Crystal record: BaPbO2 (Pmc21)

BaPbO2 was built from PbO (Pbcm) by replacing 50% of the Pb by Ba in an ordered pattern.

How was it computed?
Structure relaxed by HSE06+D3 in the program VASP. Also run on that structure: MVS (VASP). Relaxed separately: r2SCAN+D3(BJ) (VASP) and the machine-learned potential SevenNet-l3i5+D3(BJ).

Computing times, on virtual CPUs of a shared Intel Xeon server
Method | k-points | One run
HSE06+D3 (VASP) | 3×3×3 | not given
r2SCAN+D3(BJ) (VASP) | 4×5×5 | not given
MVS (VASP) | 4×5×5 | not given
rSCAN (GPAW) | 4×5×5 | 11 min on 2 CPUs
DSH (VASP) | 2×3×3 | not given
SevenNet-l3i5+D3(BJ) | n/a | under 1 s on 1 CPU
One run is the wall time to compute the 8-atom cell from scratch, at fixed geometry with those k-points, plus any analysis of its bands, orbitals and charges, which differs between methods. One run of DSH (VASP) leaves out the run for its permittivity. Semilocal runs correct the energies, forces and stresses of HSE06+D3 (VASP) for a coarse k-mesh, and a single run's time leaves them out.

A machine-learned potential finds that this structure, once disturbed, distorts and gains at least 15 meV per atom. Spin-orbit coupling is left out of the properties listed below, though the crystal holds Pb. HSE06+D3 (VASP): In tests on layered crystals, this functional mostly had a layer's own lattice within 1%, but put the layers 2 to 3% too far apart. MVS is the meta-GGA “made very simple”, a forerunner of SCAN. The HSE06+D3 k-mesh is coarse, which can put its gap about 0.05 eV off.

Where are the atoms?
data_BaPbO2
_symmetry_space_group_name_H-M 'Pmc21'
_symmetry_Int_Tables_number 26
_cell_length_a 5.024
_cell_length_b 5.621
_cell_length_c 5.562
_cell_angle_alpha 90
_cell_angle_beta 90
_cell_angle_gamma 90
loop_
_atom_site_label
_atom_site_fract_x
_atom_site_fract_y
_atom_site_fract_z
O1 0.5 0.2421 0.0437
O2 0 0.1264 0.4034
Ba1 0.5 0.2419 0.5263
Pb1 0 0.2465 0.0266

Ba has 6 O at 2.68 to 2.90 Å; Pb has 4 O at 2.20 to 2.51 Å.

What does the calculation predict?
Property | Method and value
Band gap (eV) | HSE06+D3 gives 2.43, r2SCAN+D3(BJ) gives 1.96, MVS gives 2.06
Formation energy (eV/atom) | r2SCAN+D3(BJ) gives −2.125, SevenNet-l3i5+D3(BJ) gives −1.919
Volume per atom (Å³) | HSE06+D3 gives 19.63, r2SCAN+D3(BJ) gives 19.66, SevenNet-l3i5+D3(BJ) gives 20.19
Harmonic-mean hole mass (m_e) | MVS gives 0.59

What is known of its stability?
At 0 K, SevenNet-l3i5+D3(BJ) finds it unstable, with imaginary vibration at the zone centre (down to 185i cm⁻¹).